Relaxed structures: Ir2PtNiSi4

In Ir2PtNiSi4, every Ir atom was replaced by Co, Ru or Pd. Each began in the structure of Ir2PtNiSi4, and the atoms and the lattice relaxed within its symmetry.

Co2PtNiSi4 (Pm), relaxed in r2SCAN (VASP):
{"group": "Pm", "cell": {"a": 5.146, "b": 3.337, "c": 5.824, "beta": 90.32}, "sites": [["Co", "1a", 0.0043, 0, 0.2017], ["Co", "1a", 0.5089, 0, 0.3003], ["Ni", "1b", 0.4984, 0.5, 0.6901], ["Pt", "1b", 0.9987, 0.5, 0.8074], ["Si", "1a", 0.1892, 0, 0.5574], ["Si", "1a", 0.6682, 0, 0.9362], ["Si", "1b", 0.319, 0.5, 0.1014], ["Si", "1b", 0.8134, 0.5, 0.4054]]}

Ru2PtNiSi4 (Pm), relaxed in r2SCAN (VASP):
{"group": "Pm", "cell": {"a": 5.574, "b": 3.112, "c": 6.229, "beta": 90.24}, "sites": [["Ni", "1b", 0.5014, 0.5, 0.7039], ["Pt", "1b", 0.0002, 0.5, 0.7956], ["Ru", "1a", 0.0044, 0, 0.1946], ["Ru", "1a", 0.5061, 0, 0.3107], ["Si", "1a", 0.1862, 0, 0.5535], ["Si", "1a", 0.6711, 0, 0.9408], ["Si", "1b", 0.3176, 0.5, 0.0651], ["Si", "1b", 0.8129, 0.5, 0.4359]]}

Ru2PtNiSi4 (Pm), relaxed in PBEsol (VASP):
{"group": "Pm", "cell": {"a": 5.576, "b": 3.083, "c": 6.211, "beta": 90.31}, "sites": [["Ni", "1b", 0.499, 0.5, 0.7013], ["Pt", "1b", 0.9979, 0.5, 0.7978], ["Ru", "1a", 0.0053, 0, 0.1948], ["Ru", "1a", 0.5073, 0, 0.3102], ["Si", "1a", 0.189, 0, 0.5539], ["Si", "1a", 0.6718, 0, 0.9404], ["Si", "1b", 0.317, 0.5, 0.0642], ["Si", "1b", 0.8126, 0.5, 0.4372]]}

Pd2PtNiSi4 (Pm), relaxed in r2SCAN (VASP):
{"group": "Pm", "cell": {"a": 5.465, "b": 3.471, "c": 5.984, "beta": 90.15}, "sites": [["Ni", "1b", 0.497, 0.5, 0.6936], ["Pd", "1a", 0.5028, 0, 0.315], ["Pd", "1a", 0.9995, 0, 0.1953], ["Pt", "1b", 0.9963, 0.5, 0.8052], ["Si", "1a", 0.1902, 0, 0.5868], ["Si", "1a", 0.6662, 0, 0.9108], ["Si", "1b", 0.3341, 0.5, 0.0629], ["Si", "1b", 0.814, 0.5, 0.4303]]}

Co2PtNiSi4 (Pm), held on the lattice of Ir2PtNiSi4, relaxed in r2SCAN (VASP):
{"group": "Pm", "cell": {"a": 5.386, "b": 3.475, "c": 5.98, "beta": 90.11}, "sites": [["Co", "1a", 0.5011, 0, 0.2938], ["Co", "1a", 0.9978, 0, 0.2075], ["Ni", "1b", 0.5046, 0.5, 0.6926], ["Pt", "1b", 0.0044, 0.5, 0.8057], ["Si", "1a", 0.1888, 0, 0.559], ["Si", "1a", 0.677, 0, 0.9365], ["Si", "1b", 0.3162, 0.5, 0.0985], ["Si", "1b", 0.8101, 0.5, 0.4064]]}

Co2PtNiSi4 (Pm), held on the lattice of Ir2PtNiSi4, relaxed in PBEsol (VASP):
{"group": "Pm", "cell": {"a": 5.364, "b": 3.472, "c": 5.944, "beta": 90.16}, "sites": [["Co", "1a", 0.0008, 0, 0.2044], ["Co", "1a", 0.5045, 0, 0.2963], ["Ni", "1b", 0.5025, 0.5, 0.6909], ["Pt", "1b", 0.0026, 0.5, 0.8064], ["Si", "1a", 0.191, 0, 0.5608], ["Si", "1a", 0.6768, 0, 0.9343], ["Si", "1b", 0.313, 0.5, 0.1032], ["Si", "1b", 0.8088, 0.5, 0.4038]]}
